Computed properties of V5Pt4Pd (P4/mmm)

The starting structure is a calculated one from the Alexandria database (agm003639144).

Method
r2SCAN: meta-GGA DFT (VASP), gave the structure
PBEsol: plane-wave DFT (VASP), relaxed for itself
MACE-MPA-0: machine-learned potential, relaxed for itself
TPSS: meta-GGA DFT (Quantum ESPRESSO), at the r2SCAN geometry

Computing times, on virtual CPUs of a shared AMD EPYC server
Method | k-points | One run
r2SCAN (VASP) | 13×13×2 | not given
r2SCAN (GPAW) | 13×13×2 | 7.6 min on 8 CPUs
PBEsol (VASP) | 13×13×2 | not given
TPSS (Quantum ESPRESSO) | 13×13×2 | not given
HSE06 (VASP) | 12×12×2 | not given
HSE03 (VASP) | 12×12×2 | not given
MACE-MPA-0 | n/a | under 1 s on 1 CPU
One run is the wall time to compute the 10-atom cell from scratch, at fixed geometry with those k-points, plus any analysis of its bands, orbitals and charges, which differs between methods. HSE06 (VASP) takes its exact exchange from every second k-point along each axis. HSE03 (VASP) takes its exact exchange from every second k-point along each axis.

The density of states is a broadened average over interpolated bands, and can be 20% or more from the value at the Fermi level itself.

Structure
{"space_group": "P4/mmm (No. 123)", "abc_angstrom": [2.683, 2.683, 19.463], "angles": [90, 90, 90], "sites": [["V", "1a", 0, 0, 0], ["V", "2g", 0, 0, 0.1999], ["V", "2g", 0, 0, 0.3997], ["Pd", "1d", 0.5, 0.5, 0.5], ["Pt", "2h", 0.5, 0.5, 0.1], ["Pt", "2h", 0.5, 0.5, 0.3]]}

Properties
Method | Formation energy (eV/atom) | Bulk modulus (GPa) | Density of states within 0.4 eV of E_F (states/eV per atom)
r2SCAN | −0.537 | n/a | 0.79
PBEsol | −0.514 | n/a | 0.86
MACE-MPA-0 | −0.481 | 226 | n/a
TPSS | n/a | n/a | 0.86

The hybrid HSE06 in the program VASP disagrees on the density of states within 0.4 eV of E_F, giving 0.44 states/eV per atom. The hybrid HSE03 in the program VASP disagrees on the density of states within 0.4 eV of E_F, giving 0.52 states/eV per atom.

Stability
At 0 K, MACE-MPA-0 finds no imaginary vibration at the zone centre.